Relaxed structures from a DFT study of Sb on Ga's site in GaAs (F-43m)

They can include metastable forms, forms that only their symmetry keeps from distorting, and reference structures, such as a clean host or a free molecule. Many lattices were held, and may come from another functional.

A supercell with the defect (32 As, 31 Ga and 1 Sb atoms, charge +2), relaxed in r2SCAN:
64
Lattice="0 11.3437 0 -11.3437 0 0 0 0 11.3437" pbc="T T T"
Ga -5.672 0 0.001
Sb 0 0 0.003
Ga -5.672 5.672 0
Ga 0 5.672 0.001
Ga -2.884 2.884 0.051
Ga -8.46 8.46 0.051
As -4.272 1.421 1.421
As -7.083 4.26 1.428
As -1.421 4.271 1.422
As -9.923 7.072 1.421
As -4.26 7.083 1.428
As -7.072 9.923 1.421
As -9.834 1.51 1.511
As -1.51 9.834 1.511
Ga -5.672 2.845 2.845
Ga -8.499 5.671 2.845
Ga -2.845 5.672 2.845
Ga -5.671 8.499 2.845
Ga -2.884 0.051 2.885
Ga -0.051 2.884 2.885
Ga -11.293 8.46 2.885
Ga -8.46 11.292 2.885
As -7.083 1.427 4.261
As -1.421 1.421 4.272
As -9.916 4.26 4.261
As -4.257 4.257 4.258
As -7.087 7.087 4.258
As -1.427 7.083 4.261
As -9.923 9.923 4.272
As -4.26 9.916 4.261
Ga -5.672 0 5.673
Ga 0 0 5.673
Ga -8.499 2.845 5.672
Ga -2.845 2.845 5.673
Ga -5.672 5.672 5.672
Ga 0 5.672 5.673
Ga -8.499 8.499 5.673
Ga -2.845 8.499 5.672
As -9.923 1.421 7.073
As -4.26 1.427 7.084
As -7.087 4.257 7.087
As -1.427 4.26 7.084
As -9.917 7.083 7.084
As -4.257 7.087 7.087
As -7.084 9.916 7.084
As -1.421 9.923 7.073
Ga -8.46 0.051 8.461
Ga -5.671 2.845 8.5
Ga -11.293 2.883 8.461
Ga -8.499 5.672 8.499
Ga -2.845 5.671 8.499
Ga -5.672 8.499 8.499
Ga -0.051 8.46 8.461
Ga -2.883 11.293 8.461
As -1.509 1.509 9.836
As -9.835 9.835 9.836
As -7.072 1.421 9.923
As -9.923 4.271 9.924
As -4.26 4.26 9.917
As -7.084 7.083 9.917
As -1.421 7.072 9.924
As -4.272 9.923 9.924
Ga -8.46 2.884 11.294
Ga -2.884 8.46 11.294

A supercell with the defect (108 As, 107 Ga and 1 Sb atoms, charge +2), relaxed in r2SCAN:
216
Lattice="0 17.0155 0 -17.0155 0 0 0 0 17.0155" pbc="T T T"
Ga -11.319 0.001 -0.001
Ga -5.696 -0.001 0.001
Ga -8.507 2.842 -0.001
Ga -5.681 5.681 0.005
Ga 0.001 5.697 -0.001
Ga -14.174 8.508 -0.001
Ga -8.508 8.507 -0.001
Ga -2.842 8.507 0
Ga -11.334 11.335 0.005
Ga -0.001 11.319 0.001
Ga -8.508 14.174 0
Sb -0.004 17.011 0.005
Ga -2.888 2.889 0.053
Ga -14.127 14.127 0.053
As -9.919 1.42 1.42
As -4.28 1.421 1.422
As -12.751 4.265 1.427
As -7.094 4.258 1.419
As -1.422 4.28 1.422
As -15.595 7.097 1.42
As -9.924 7.091 1.42
As -4.259 7.094 1.419
As -12.757 9.921 1.419
As -7.094 9.922 1.422
As -1.421 9.918 1.421
As -15.595 12.736 1.422
As -4.268 12.748 1.431
As -9.922 12.757 1.419
As -12.735 15.594 1.421
As -7.097 15.594 1.421
As -15.503 1.513 1.506
As -1.517 15.498 1.517
Ga -8.508 0 2.842
Ga -11.331 2.837 2.837
Ga -14.178 5.685 2.837
Ga -8.509 5.676 2.839
Ga -11.34 8.507 2.839
Ga -5.677 8.508 2.84
Ga 0 8.507 2.842
Ga -8.508 11.339 2.84
Ga -2.839 11.329 2.839
Ga -5.687 14.177 2.839
Ga -2.892 0.053 2.892
Ga -5.69 2.851 2.851
Ga -0.053 2.889 2.888
Ga -2.851 5.69 2.851
Ga -14.165 11.326 2.851
Ga -16.963 14.123 2.892
Ga -11.326 14.165 2.851
Ga -14.127 16.962 2.888
As -12.751 1.427 4.264
As -7.095 1.418 4.259
As -1.422 1.421 4.28
As -15.588 4.264 4.264
As -9.925 4.256 4.256
As -4.259 4.258 4.259
As -12.759 7.091 4.256
As -7.092 7.09 4.257
As -1.419 7.094 4.259
As -15.597 9.921 4.259
As -9.925 9.923 4.257
As -4.258 9.922 4.258
As -1.43 12.748 4.268
As -12.757 12.756 4.259
As -7.093 12.757 4.258
As -15.595 15.594 4.28
As -9.922 15.596 4.259
As -4.268 15.585 4.268
Ga -5.683 0.006 5.683
Ga -0.001 -0.001 5.696
Ga -14.178 2.837 5.683
Ga -8.509 2.84 5.676
Ga -2.851 2.851 5.69
Ga -11.341 5.674 5.673
Ga -5.678 5.677 5.678
Ga -0.005 5.681 5.681
Ga -14.176 8.507 5.676
Ga -8.508 8.507 5.674
Ga -2.84 8.508 5.677
Ga -17.01 11.333 5.683
Ga -11.338 11.338 5.678
Ga -5.675 11.34 5.675
Ga -14.165 14.164 5.69
Ga -8.508 14.176 5.677
Ga -2.839 14.177 5.687
Ga -11.334 17.01 5.681
As -15.595 1.42 7.096
As -9.924 1.42 7.091
As -4.259 1.418 7.095
As -12.759 4.256 7.09
As -7.092 4.255 7.092
As -1.419 4.258 7.094
As -15.596 7.092 7.091
As -9.926 7.09 7.09
As -4.257 7.09 7.092
As -12.76 9.924 7.092
As -7.092 9.924 7.092
As -1.421 9.922 7.094
As -15.597 12.757 7.095
As -9.925 12.759 7.092
As -4.258 12.757 7.093
As -12.757 15.597 7.094
As -7.094 15.594 7.094
As -1.421 15.594 7.097
Ga -14.174 0.001 8.507
Ga -8.508 0.001 8.508
Ga -2.842 0 8.508
Ga -11.338 2.841 8.505
Ga -5.676 2.84 8.509
Ga 0.001 2.842 8.507
Ga -14.175 5.678 8.505
Ga -8.507 5.675 8.507
Ga -2.839 5.676 8.509
Ga -11.34 8.509 8.507
Ga -5.674 8.507 8.508
Ga 0.001 8.507 8.508
Ga -14.176 11.34 8.509
Ga -8.508 11.341 8.508
Ga -2.84 11.339 8.508
Ga -11.34 14.176 8.509
Ga -5.677 14.176 8.508
Ga 0 14.174 8.508
As -12.756 1.419 9.92
As -7.091 1.42 9.924
As -1.42 1.42 9.919
As -15.596 4.26 9.92
As -9.923 4.256 9.923
As -4.256 4.256 9.925
As -12.759 7.092 9.923
As -7.09 7.09 9.926
As -1.42 7.091 9.924
As -15.596 9.924 9.924
As -9.926 9.925 9.926
As -4.257 9.923 9.925
As -12.759 12.759 9.925
As -7.092 12.759 9.925
As -1.419 12.757 9.922
As -15.595 15.596 9.919
As -9.924 15.595 9.924
As -4.259 15.596 9.922
Ga -11.334 0.007 11.334
Ga 0.001 0.001 11.319
Ga -8.505 2.841 11.338
Ga -2.837 2.837 11.331
Ga -14.162 2.854 11.322
Ga -17.008 5.682 11.334
Ga -11.336 5.68 11.336
Ga -5.673 5.674 11.341
Ga -14.175 8.511 11.338
Ga -8.507 8.509 11.34
Ga -2.839 8.507 11.34
Ga -11.341 11.342 11.341
Ga -5.678 11.338 11.338
Ga -0.005 11.335 11.335
Ga -14.178 14.179 11.331
Ga -8.509 14.176 11.34
Ga -2.851 14.164 11.326
Ga -5.681 17.01 11.335
As -15.591 1.424 12.732
As -1.422 15.594 12.735
As -9.919 1.419 12.756
As -4.264 1.427 12.751
As -12.755 4.261 12.755
As -7.09 4.256 12.759
As -1.427 4.265 12.751
As -15.596 7.096 12.756
As -9.923 7.092 12.759
As -4.256 7.091 12.76
As -12.759 9.925 12.759
As -7.092 9.924 12.76
As -1.419 9.921 12.758
As -15.588 12.752 12.751
As -9.925 12.759 12.76
As -4.259 12.756 12.757
As -12.751 15.588 12.751
As -7.094 15.597 12.758
Ga -14.124 0.058 14.124
Ga -16.957 2.891 14.124
Ga -0.053 14.127 14.127
Ga -2.888 16.962 14.127
Ga -8.507 0.001 14.174
Ga -5.683 2.838 14.178
Ga -11.322 2.854 14.162
Ga -14.162 5.693 14.162
Ga -8.505 5.678 14.175
Ga -2.837 5.685 14.178
Ga -11.338 8.511 14.175
Ga -5.676 8.507 14.176
Ga 0.001 8.508 14.174
Ga -14.178 11.332 14.178
Ga -8.509 11.34 14.176
Ga -2.851 11.326 14.165
Ga -11.331 14.179 14.178
Ga -5.69 14.164 14.165
As -1.506 1.512 15.503
As -15.503 15.51 15.503
As -12.732 1.424 15.591
As -7.096 1.42 15.595
As -15.591 4.283 15.591
As -9.919 4.26 15.596
As -4.264 4.264 15.588
As -12.756 7.096 15.596
As -7.091 7.092 15.596
As -1.42 7.097 15.595
As -15.595 9.92 15.595
As -9.924 9.924 15.596
As -4.259 9.921 15.597
As -1.422 12.736 15.595
As -12.751 12.752 15.588
As -7.095 12.757 15.597
As -9.919 15.596 15.595
As -4.28 15.594 15.595
Ga -14.124 2.891 16.957
Ga -11.334 5.682 17.008
Ga -5.683 11.333 17.01
Ga -2.892 14.123 16.963

A supercell with the defect (32 As, 31 Ga and 1 Sb atoms, charge +2), relaxed in HSE06 with r2SCAN's correction to the forces for the k-mesh:
64
Lattice="0 11.3332 0 -11.3332 0 0 0 0 11.3332" pbc="T T T"
Ga -5.667 0 0
Ga -5.666 5.667 0.001
Ga 0 5.666 0
Ga -2.88 2.879 0.052
Ga -8.454 8.453 0.052
As -4.268 1.42 1.42
As -7.077 4.256 1.425
As -1.419 4.268 1.419
As -9.913 7.066 1.42
As -4.254 7.079 1.425
As -7.065 9.914 1.419
As -9.832 1.501 1.502
As -1.498 9.835 1.498
Ga -5.668 2.842 2.843
Ga -8.491 5.665 2.843
Ga -2.842 5.668 2.843
Ga -5.665 8.491 2.843
Ga -2.878 0.051 2.879
Ga -0.052 2.879 2.88
Ga -11.282 8.455 2.879
Ga -8.454 11.281 2.88
As -7.078 1.426 4.255
As -1.419 1.42 4.268
As -9.907 4.256 4.255
As -4.252 4.254 4.253
As -7.08 7.081 4.253
As -1.425 7.079 4.254
As -9.913 9.914 4.268
As -4.254 9.909 4.254
Ga -5.666 -0.001 5.667
Ga 0 0 5.667
Ga -8.492 2.841 5.667
Ga -2.843 2.842 5.668
Ga -5.667 5.666 5.667
Ga -0.001 5.667 5.666
Ga -8.491 8.49 5.668
Ga -2.842 8.491 5.666
As -9.914 1.419 7.067
As -4.255 1.426 7.078
As -7.08 4.253 7.081
As -1.425 4.256 7.077
As -9.907 7.078 7.078
As -4.252 7.081 7.08
As -7.077 9.908 7.077
As -1.419 9.914 7.065
Ga -8.454 0.049 8.454
Ga -5.667 2.841 8.492
Ga -11.284 2.879 8.454
Ga -8.492 5.666 8.492
Ga -2.843 5.665 8.491
Ga -5.668 8.491 8.491
Ga -0.052 8.453 8.454
Ga -2.88 11.281 8.454
As -1.502 1.501 9.832
As -9.832 9.831 9.832
As -7.067 1.419 9.914
As -9.914 4.267 9.914
As -4.255 4.256 9.907
As -7.078 7.078 9.907
As -1.419 7.066 9.914
As -4.268 9.914 9.914
Sb -11.331 0.002 11.331
Ga -8.454 2.879 11.284
Ga -2.878 8.455 11.283

A supercell with the defect (32 As, 31 Ga and 1 Sb atoms, charge +2), relaxed in PBEsol with r2SCAN's correction to the forces for the k-mesh:
64
Lattice="0 11.3667 0 -11.3667 0 0 0 0 11.3667" pbc="T T T"
Ga -5.684 -0.001 0.001
Sb -0.001 -0.001 0.001
Ga -5.684 5.683 0
Ga -0.001 5.682 0.001
Ga -2.888 2.887 0.052
Ga -8.48 8.479 0.052
As -4.282 1.424 1.423
As -7.098 4.268 1.43
As -1.424 4.282 1.424
As -9.943 7.085 1.423
As -4.268 7.098 1.431
As -7.085 9.943 1.424
As -9.852 1.515 1.514
As -1.514 9.853 1.514
Ga -2.888 0.051 2.888
Ga -5.684 2.85 2.851
Ga -0.052 2.887 2.888
Ga -8.516 5.682 2.851
Ga -2.851 5.684 2.851
Ga -11.316 8.479 2.888
Ga -5.683 8.515 2.851
Ga -8.48 11.315 2.888
As -7.098 1.431 4.267
As -1.423 1.424 4.282
As -9.936 4.269 4.267
As -4.265 4.266 4.266
As -7.101 7.101 4.266
As -1.43 7.098 4.268
As -9.943 9.943 4.282
As -4.268 9.936 4.268
Ga -5.684 0 5.684
Ga -0.001 -0.001 5.685
Ga -8.516 2.851 5.682
Ga -2.851 2.85 5.684
Ga -5.684 5.683 5.684
Ga 0 5.683 5.684
Ga -8.516 8.516 5.684
Ga -2.851 8.515 5.683
As -9.942 1.425 7.084
As -4.267 1.431 7.098
As -7.1 4.266 7.101
As -1.43 4.268 7.098
As -9.936 7.099 7.098
As -4.265 7.101 7.101
As -7.098 9.937 7.098
As -1.424 9.943 7.085
Ga -8.48 0.052 8.48
Ga -11.315 2.887 8.48
Ga -5.682 2.851 8.516
Ga -8.516 5.684 8.516
Ga -2.851 5.682 8.516
Ga -5.684 8.516 8.516
Ga -0.052 8.479 8.48
Ga -2.888 11.315 8.48
As -7.084 1.425 9.942
As -1.513 1.515 9.852
As -9.942 4.283 9.942
As -4.267 4.269 9.936
As -7.098 7.099 9.936
As -1.423 7.085 9.943
As -9.852 9.854 9.852
As -4.282 9.943 9.943
Ga -8.48 2.887 11.315
Ga -2.888 8.479 11.316
